Crystal record: InScNP (P3m1)

InScNP was derived from InGaNAs (P3m1; itself made from GaN by substitution) by replacing Ga by Sc, then replacing As by P.

PBE: plane-wave DFT (VASP), gave the structure
G0W0@LDA: many-body GW (ABINIT), at the PBE geometry
PET-OMat-S: machine-learned potential, relaxed for itself
r2SCAN: meta-GGA DFT (VASP), relaxed for itself

Computing times, on virtual CPUs of a shared server
Method | k-points | One run
PBE (VASP) | 12×12×6 | not given
r2SCAN (VASP) | 12×12×6 | not given
PBE0 (PySCF) | 5×5×3 | 2.4 h on 1 CPU
G0W0@LDA (ABINIT) | 4×4×2 | not given
G0W0@PBE (VASP) | 4×4×2 | not given
PET-OMat-S | n/a | under 1 s on 1 CPU
One run is the wall time to compute the 4-atom cell from scratch, at fixed geometry with those k-points, plus any analysis of its bands, orbitals and charges, which differs between methods.

The G0W0@LDA gap is rough, as its k-mesh is coarse. The formation energy's elemental references include orthorhombic P.

The crystal is trigonal (P3m1). Its primitive cell in extended XYZ format, in Å:
4
Lattice="3.8358 0 0 -1.9179 3.3219 0 0 0 6.23" pbc="T T T"
N 0 0 5.584
Sc 1.918 1.107 5.893
P 1.918 1.107 2.284
In 0 0 3.371

Sc has 3 N at 2.24 and 1 P at 2.62 Å; In has 1 N at 2.21 and 3 P at 2.47 Å.

Band gap (eV): PBE gives 0.79, G0W0@LDA gives 1.75, r2SCAN gives 1.06
Formation energy (eV/atom): PBE gives −0.640, PET-OMat-S gives −0.671, r2SCAN gives −0.836
Volume per atom (Å³): PBE gives 19.85, PET-OMat-S gives 19.80, r2SCAN gives 19.59
Bulk modulus (GPa): PBE gives 87, PET-OMat-S gives 88
Harmonic-mean electron mass (m_e): PBE gives 0.935
Harmonic-mean hole mass (m_e): PBE gives 0.33
Shear modulus (GPa): PBE gives 30, PET-OMat-S gives 29

In PBE the gap is indirect; the valence edge is mainly P p; the conduction edge is mainly Sc d. The hybrid PBE0 in the program PySCF disagrees on the band gap, giving 2.19 eV.

At 0 K, PBE finds no imaginary vibration at the zone centre.